Relaxed structures: ThSiO4

Films of ThSiO4 with (110) faces were cut to different thicknesses. Each has the bulk's composition, and bare surfaces. The in-plane lattice was held at the bulk's, and all atoms relaxed.

ThSiO4 (I41/amd), relaxed in r2SCAN+D3(BJ)-ATM:
{"group": "I4_1/amd", "origin": 2, "cell": {"a": 7.137, "c": 6.322}, "sites": [["O", "16h", 0, 0.0735, 0.2099], ["Si", "4b", 0, 0.25, 0.375], ["Th", "4a", 0, 0.25, 0.875]]}

The (110) surface of ThSiO4 (I41/amd), 5.0 Å film, relaxed in r2SCAN+D3(BJ)-ATM:
12
Lattice="5.9546 0.0062 0 -2.6041 5.355 0 0 0 17.3078" pbc="T T F"
O 0.443 2.021 6.493
O 2.908 3.34 6.493
Si 1.675 2.681 7.312
Th 0 0 7.441
O 2.029 1.307 8.228
O 1.321 4.055 8.228
O 5.007 1.31 9.08
O -1.656 4.052 9.08
Th 2.977 0.003 9.867
Si -1.302 2.678 9.995
O 3.42 2.024 10.815
O -0.07 3.337 10.815

The (110) surface of ThSiO4 (I41/amd), 7.6 Å film, relaxed in r2SCAN+D3(BJ)-ATM:
18
Lattice="5.9546 0.0062 0 -2.6041 5.355 0 0 0 19.8285" pbc="T T F"
O 0.442 2.011 6.484
O 2.909 3.35 6.484
Si 1.675 2.681 7.308
Th 0 0 7.442
O 2 1.325 8.241
O 1.35 4.036 8.241
O 4.886 1.319 9.038
O -1.535 4.043 9.038
Th 2.977 0.003 9.914
Si -1.302 2.678 9.914
O 3.323 2.295 10.79
O 0.027 3.066 10.79
O 1.36 0.302 11.587
O 1.99 5.059 11.587
Th 1.675 2.681 12.386
Si 0 0 12.52
O 0.061 1.402 13.344
O 3.289 3.959 13.344

The (110) surface of ThSiO4 (I41/amd), 10.1 Å film, relaxed in r2SCAN+D3(BJ)-ATM:
24
Lattice="5.9546 0.0062 0 -2.6041 5.355 0 0 0 22.3493" pbc="T T F"
O 0.443 2.012 6.485
O 2.908 3.349 6.485
Si 1.675 2.681 7.31
Th 0 0 7.439
O 2.006 1.324 8.241
O 1.345 4.037 8.241
O 4.894 1.316 9.035
O -1.543 4.045 9.035
Th 2.977 0.003 9.912
Si -1.302 2.678 9.912
O 3.354 2.26 10.803
O -0.003 3.101 10.803
O 1.299 0.423 11.547
O 2.052 4.938 11.547
Si 0 0 12.438
Th 1.675 2.681 12.437
O -0.241 1.368 13.314
O 3.592 3.993 13.314
O 2.647 1.36 14.109
O 0.704 4.002 14.109
Th -1.302 2.678 14.91
Si 2.977 0.003 15.039
O 4.21 0.672 15.864
O -0.859 4.689 15.864

The (110) surface of ThSiO4 (I41/amd), 12.6 Å film, relaxed in r2SCAN+D3(BJ)-ATM:
30
Lattice="5.9546 0.0062 0 -2.6041 5.355 0 0 0 24.8701" pbc="T T F"
O 0.443 2.011 6.483
O 2.908 3.35 6.483
Si 1.675 2.681 7.308
Th 0 0 7.439
O 2.006 1.324 8.238
O 1.345 4.037 8.238
O 4.892 1.316 9.035
O -1.542 4.045 9.035
Th 2.977 0.003 9.909
Si -1.302 2.678 9.912
O 3.349 2.266 10.801
O 0.001 3.095 10.801
O 1.305 0.417 11.543
O 2.046 4.944 11.543
Si 0 0 12.435
Th 1.675 2.681 12.435
O -0.197 1.356 13.327
O 3.547 4.005 13.327
O 2.781 1.357 14.069
O 0.569 4.004 14.069
Si 2.977 0.003 14.958
Th -1.302 2.678 14.961
O 4.312 0.387 15.835
O -0.961 4.974 15.835
O 0.311 2.383 16.632
O 3.039 2.978 16.632
Th 0 0 17.431
Si 1.675 2.681 17.563
O 1.614 1.279 18.387
O 1.737 4.082 18.387
